Crystal record: Rb2GeClI3 (Immm)

Rb2GeClI3 was modelled from Cs2GeClBr3 (Immm) by replacing Cs by Rb, then replacing Br by I.

How was it computed?
We optimised the atoms and lattice with plane-wave r2SCAN in VASP, keeping the symmetry. We then ran G0W0@r2SCAN (VASP) on the result. For comparison we relaxed it with PBEsol (GPAW).

Computing times, on virtual CPUs of a shared Intel Xeon server
Method | k-points | One run
r2SCAN (VASP) | 5×5×5 | not given
r2SCAN (GPAW) | 5×5×5 | 5.1 min on 4 CPUs
PBEsol (GPAW) | 5×5×5 | 3 min on 2 CPUs
rSCAN (GPAW) | 5×5×5 | 7.6 min on 4 CPUs
HSE06 (VASP) | 3×3×3 | not given
G0W0@r2SCAN (VASP) | 4×4×4 | not given
evGW0@r2SCAN (VASP) | 2×2×2 | not given
One run is the wall time to compute the 7-atom cell from scratch, at fixed geometry with those k-points, plus any analysis of its bands, orbitals and charges, which differs between methods. Semilocal runs correct the energies, forces and stresses of HSE06 (VASP) for a coarse k-mesh, and a single run's time leaves them out.

A machine-learned potential finds that this structure, once disturbed, distorts and gains at least 10 meV per atom. The G0W0@r2SCAN gap is rough, as its basis and k-mesh aren't fully converged. Spin-orbit coupling is left out of the properties listed below, though the crystal holds I. The formation energy's elemental references include the I2 molecule.

Where are the atoms?
The crystal is orthorhombic (Immm). Its primitive cell in extended XYZ format, in Å:
7
Lattice="0 -5.2516 0 -5.8109 0 0 2.9055 2.6258 -9.3565" pbc="T T T"
Cl 0 -2.626 0
Ge 0 0 0
I -2.905 0 0
I -2.905 -2.626 -6.316
I 0 0 -3.041
Rb -2.905 -2.626 -2.619
Rb 0 0 -6.737

What does the calculation predict?
Property | Method and value
Band gap (eV) | r2SCAN gives 1.11, G0W0@r2SCAN gives 1.85, PBEsol gives 0.85
Formation energy (eV/atom) | r2SCAN gives −1.354, PBEsol gives −1.274
Volume per atom (Å³) | r2SCAN gives 40.79, PBEsol gives 39.17
Bulk modulus (GPa) | r2SCAN gives 16, PBEsol gives 17

In r2SCAN the gap is direct; the valence edge is mainly I p and Ge s; the conduction edge is mainly Ge p. The self-consistent evGW0@r2SCAN in the program VASP gives a band gap of 1.95 eV. VdW-DF2 in the program VASP disagrees on the volume per atom, giving 44.02 Å³.

What is known of its stability?
At 0 K, PBEsol finds it unstable, with imaginary vibration at the zone centre (down to 91i cm⁻¹).